Relaxed structures: CdO

One point defect at a time was put into CdO: Cd vacancy; Xe interstitial; Cu interstitial. The perfect cell has 36 atoms. Its lattice was held, and the atoms relaxed.

A neutral Cd vacancy in CdO (P63mc), 36-atom cell, spin-polarized, relaxed in r2SCAN (VASP):
{"group": "R3m", "cell": {"a": 10.994, "c": 16.988}, "sites": [["Cd", "3a", 0, 0, 0.0614], ["Cd", "3a", 0, 0, 0.4067], ["Cd", "9b", 0.2165, 0.1083, 0.8867], ["Cd", "9b", 0.2196, 0.1098, 0.2323], ["Cd", "9b", 0.2197, 0.4393, 0.2237], ["Cd", "18c", 0.0069, 0.3346, 0.7242], ["O", "3a", 0, 0, 0.2727], ["O", "3a", 0, 0, 0.5454], ["O", "3a", 0, 0, 0.9311], ["O", "9b", 0.2143, 0.4285, 0.4261], ["O", "9b", 0.2168, 0.4336, 0.0888], ["O", "9b", 0.2194, 0.1097, 0.1001], ["O", "18c", 0.0038, 0.3345, 0.5931]]}

A neutral Xe interstitial in CdO (P63mc), 36-atom cell, relaxed in r2SCAN (VASP):
{"group": "R3m", "cell": {"a": 10.994, "c": 16.988}, "sites": [["Cd", "3a", 0, 0, 0.0913], ["Cd", "3a", 0, 0, 0.5347], ["Cd", "3a", 0, 0, 0.803], ["Cd", "9b", 0.0919, 0.5459, 0.309], ["Cd", "9b", 0.0961, 0.548, 0.617], ["Cd", "9b", 0.1023, 0.5512, 0.9093], ["Cd", "18c", 0.0069, 0.3552, 0.1116], ["O", "3a", 0, 0, 0.2193], ["O", "3a", 0, 0, 0.665], ["O", "3a", 0, 0, 0.9576], ["O", "9b", 0.0953, 0.5477, 0.7769], ["O", "9b", 0.1012, 0.5506, 0.4791], ["O", "9b", 0.1024, 0.5512, 0.1764], ["O", "18c", 0.0113, 0.3212, 0.3128], ["Xe", "3a", 0, 0, 0.3749]]}

A neutral Xe interstitial in CdO (P63mc), 36-atom cell, relaxed in PBEsol (VASP) (doubtful: a reported test of magnetic order or of stability may not show what is said of it):
{"group": "R3m", "cell": {"a": 10.913, "c": 17.061}, "sites": [["Cd", "3a", 0, 0, 0.0925], ["Cd", "3a", 0, 0, 0.533], ["Cd", "3a", 0, 0, 0.8008], ["Cd", "9b", 0.0914, 0.5457, 0.3069], ["Cd", "9b", 0.0972, 0.5486, 0.6162], ["Cd", "9b", 0.1013, 0.5506, 0.9097], ["Cd", "18c", 0.0058, 0.3543, 0.111], ["O", "3a", 0, 0, 0.2204], ["O", "3a", 0, 0, 0.6633], ["O", "3a", 0, 0, 0.9602], ["O", "9b", 0.0958, 0.5479, 0.7787], ["O", "9b", 0.1015, 0.5508, 0.1756], ["O", "9b", 0.1022, 0.5511, 0.4807], ["O", "18c", 0.0107, 0.3208, 0.3136], ["Xe", "3a", 0, 0, 0.3744]]}

A neutral Cu interstitial in CdO (P63mc), 36-atom cell, relaxed in r2SCAN (VASP):
37
Lattice="-5.497 -3.1737 5.6625 0 6.3474 5.6625 -5.497 3.1737 -5.6625" pbc="T T T"
O -5.386 5.225 -3.579
O -7.35 2.176 -3.38
Cu -4.633 4.791 -1.964
O -5.43 1.077 -0.674
O -1.869 1.116 -0.667
O -7.451 4.393 -0.695
O -5.698 7.43 -0.695
O -9.083 1.012 -0.548
Cd -7.194 2.282 -0.357
O -3.894 4.364 -0.379
Cd -3.668 2.196 -0.042
Cd -5.81 5.47 0.291
Cd -8.752 0.821 1.786
O -7.131 2.184 1.913
O -3.625 8.257 1.913
O -5.511 -1.05 2.229
O -3.655 2.201 2.168
O -1.902 5.238 2.168
O -9.224 5.277 2.282
O -5.595 5.346 2.423
Cd -1.861 1.156 2.736
Cd -5.432 1.083 2.766
Cd -7.402 4.145 2.786
Cd -5.459 7.511 2.786
Cd -3.738 4.274 2.878
O -5.566 1.06 4.996
O -7.312 4.164 4.989
O -3.728 4.268 5.109
Cd -9.238 5.089 5.306
Cd -5.486 -1.064 5.439
Cd -7.4 2.078 5.62
Cd -5.577 5.336 5.629
Cd -3.802 2.165 5.693
Cd -1.943 5.383 5.693
Cd -5.596 1.034 8.399
Cd -7.319 4.163 8.428
Cd -3.673 4.236 8.461

A neutral Cu interstitial in CdO (P63mc), 36-atom cell, relaxed in PBEsol (VASP):
37
Lattice="-5.4566 -3.1503 5.6869 0 6.3007 5.6869 -5.4566 3.1503 -5.6869" pbc="T T T"
O -5.355 5.192 -3.596
O -7.307 2.156 -3.415
Cu -4.605 4.759 -1.985
O -5.391 1.066 -0.692
O -1.852 1.105 -0.681
O -7.401 4.365 -0.702
O -5.661 7.377 -0.702
O -9.013 1.003 -0.541
O -3.857 4.327 -0.411
Cd -7.136 2.27 -0.335
Cd -3.64 2.173 -0.036
Cd -5.758 5.424 0.285
Cd -8.672 0.806 1.804
O -7.068 2.176 1.921
O -3.6 8.183 1.921
O -5.472 -1.041 2.223
O -3.625 2.183 2.161
O -1.884 5.199 2.161
O -9.158 5.25 2.272
O -5.55 5.305 2.408
Cd -5.387 1.075 2.793
Cd -1.849 1.14 2.768
Cd -7.354 4.125 2.804
Cd -5.43 7.457 2.804
Cd -3.708 4.241 2.891
O -5.521 1.051 5.006
O -7.256 4.136 4.995
O -3.707 4.241 5.104
Cd -9.172 5.044 5.352
Cd -5.444 -1.057 5.486
Cd -7.34 2.066 5.65
Cd -3.777 2.158 5.727
Cd -5.538 5.298 5.669
Cd -1.938 5.342 5.727
Cd -5.55 1.031 8.455
Cd -7.262 4.128 8.48
Cd -3.652 4.209 8.532
